Computed properties of V2CrMn (P4/mmm)

The starting structure is a calculated one from the Open Quantum Materials Database.

The geometry is from r2SCAN (our DFT code, 500 eV cutoff) under symmetry constraints. Single-point runs followed with RPA@r2SCAN (VASP). Values from the hybrid HSE06 (our DFT code) and PBEsol (our DFT code) follow a separate relaxation.

Computing times, on virtual CPUs of a shared AMD EPYC server
Method | k-points | One run
r2SCAN (our DFT code) | 10×10×14 | 30 s on 1 CPU
r2SCAN (VASP) | 10×10×14 | not given
PBEsol (our DFT code) | 10×10×14 | 24 s on 1 CPU
rSCAN (VASP) | 10×10×14 | not given
MS-B86bl (VASP) | 10×10×14 | not given
HSE06 (our DFT code) | 8×8×11 | 23 s on 4 CPUs
HISS (our DFT code) | 8×8×11 | 24 s on 4 CPUs
RPA@r2SCAN (VASP) | n/a | not given
One run is the wall time to compute the 4-atom cell from scratch, at fixed geometry with those k-points, plus any analysis of its bands, orbitals and charges, which differs between methods. The RPA's time for a cell covers about twenty starts of its program, on the primitive cell and several k-meshes, which count as one run.

The properties listed below are for a state with no moment on Cr or Mn. The formation energy's elemental references include antiferromagnetic fcc Mn. The RPA's numerical error is about 5 meV per atom in a crystal with a clear gap and 15 in one without, or at times three times that, so it doesn't resolve smaller differences. Its formation energies count from magnetic elements whose own energies can be 0.1 to 0.2 eV per atom off. HSE06 tends to make a metal's bands too wide and its moments too large, so a GGA is often nearer to measurement. The density of states is a broadened average over interpolated bands, and can be 20% or more from the value at the Fermi level itself.

The crystal is tetragonal, P4/mmm (No. 123), with a = 4.066 Å, c = 2.872 Å. Its sites are V 2e (0, 1/2, 1/2); Cr 1a (0, 0, 0); Mn 1c (1/2, 1/2, 0).

Property | r2SCAN | HSE06 | PBEsol | RPA@r2SCAN
Formation energy (eV/atom) | −0.068 | 0.413 | −0.223 | −0.206
Volume per atom (Å³) | 11.87 | 11.67 | 11.66 | n/a
Bulk modulus (GPa) | 249 | 262 | 253 | n/a
Density of states at E_F (states/eV per atom) | 0.56 | 0.52 | 0.58 | n/a
Shear modulus (GPa) | 107 | n/a | 111 | n/a
Debye temperature from elasticity (K) | 559 | n/a | 566 | n/a
Highest phonon at Γ (cm⁻¹) | n/a | 340 | 340 | n/a

It has no band gap in r2SCAN, and the states at the Fermi level are mainly Cr d, Mn d and V d. It has none in HSE06 or HISS either. The hybrid HISS in our DFT code disagrees on the shear modulus, giving 60 GPa.

At 0 K, PBEsol finds no imaginary vibration at the zone centre.